BaGeSb (P-6m2)

This crystal was built from BaGeAs (P-6m2) by replacing As by Sb.

How was it computed?
The geometry is from r2SCAN (our DFT code, 500 eV cutoff) under symmetry constraints. Values from the hybrid HSE06 (our DFT code) follow a separate relaxation.

Computing times, on virtual CPUs of a shared AMD EPYC server
Method | k-points | One run
r2SCAN (our DFT code) | 9×9×8 | 45 s on 1 CPU
r2SCAN (VASP) | 9×9×8 | not given
MS2 (GPAW) | 9×9×8 | not given
r2SCAN-L (VASP) | 9×9×8 | not given
HSE03 (our DFT code) | 7×7×7 | 55 s on 2 CPUs
HSE06 (our DFT code) | 7×7×7 | 53 s on 2 CPUs
One run is the wall time to compute the 3-atom cell from scratch, at fixed geometry with those k-points, plus any analysis of its bands, orbitals and charges, which differs between methods.

The plasma energy is the unscreened one, from the bands' slopes on the Fermi surface, which was sampled on a fine grid of its own, and not on the k-mesh. It is not the plasmon's energy, which is shifted by transitions between bands. Among metals that have been measured, Drude fits to optical data mostly come within 10% of such values for simple and noble metals. They are up to about 40% lower for transition metals and their compounds, and lower still for strongly correlated ones. The mean over directions is a root mean square. The product ρλ of resistivity and mean free path follows from the Fermi surface alone, which was sampled on a fine grid of its own, and not on the k-mesh. It assumes one mean free path λ for all electrons, and gives neither ρ nor λ by itself. The smaller it is, the less resistivity a thin film's or wire's surfaces add. As a guide to real films it is rough: among metals that have been measured, fits to resistivity against thickness match it for some, and are larger for most, at times tenfold. The mean over directions is a harmonic one, and can be far from the value in any one direction: here the values in the basal plane and along c differ by a factor of up to 1.6. HSE06 tends to make a metal's bands too wide and its moments too large, so a GGA is often nearer to measurement.

Where are the atoms?
The crystal is hexagonal (P-6m2). Its primitive cell in POSCAR format:
BaGeSb
1.0
4.8683 0 0
-2.4342 4.2161 0
0 0 4.8565
Ge Sb Ba
1 1 1
Direct
0.3333 0.6667 0.5
0.6667 0.3333 0.5
0 0 0

What does the calculation predict?
Method | Formation energy (eV/atom) | Volume per atom (Å³) | Drude plasma energy (mean over directions), in eV | Resistivity times mean free path, ρλ (mean over directions), in 10⁻¹⁶ Ω m²
r2SCAN | −0.665 | 33.23 | 4.43 | 20.4
HSE06 | −0.614 | 33.22 | n/a | n/a

It has no band gap in r2SCAN, and the states at the Fermi level are mainly Ge p and Sb p. It has none in HSE03 or HSE06 either. PBEsol+D3(BJ) in the program VASP disagrees on the volume per atom, giving 30.08 Å³.

What is known of its stability?
At 0 K, local-orbital PBEsol in the program SIESTA finds no imaginary vibration at the zone centre, though the machine-learned potential PET-MAD-S 1.6 finds it unstable, with imaginary vibration at the zone centre (down to 52i cm⁻¹).